Relaxed structures: Ga3B3N4P2

In Ga3B3N4P2, every P atom was replaced by As or Sb. Each began in the structure of Ga3B3N4P2, and the atoms and the lattice relaxed within its symmetry.

Ga3B3N4As2 (P-6m2), held on the lattice of Ga3B3N4P2, relaxed in rev-vdW-DF2 (VASP):
{"group": "P-6m2", "cell": {"a": 3.222, "c": 20.404}, "sites": [["As", "1a", 0, 0, 0], ["As", "1d", "1/3", "2/3", 0.5], ["B", "1e", "2/3", "1/3", 0], ["B", "2i", "2/3", "1/3", 0.3316], ["Ga", "1f", "2/3", "1/3", 0.5], ["Ga", "2i", "2/3", "1/3", 0.1696], ["N", "2g", 0, 0, 0.3318], ["N", "2h", "1/3", "2/3", 0.1693]]}
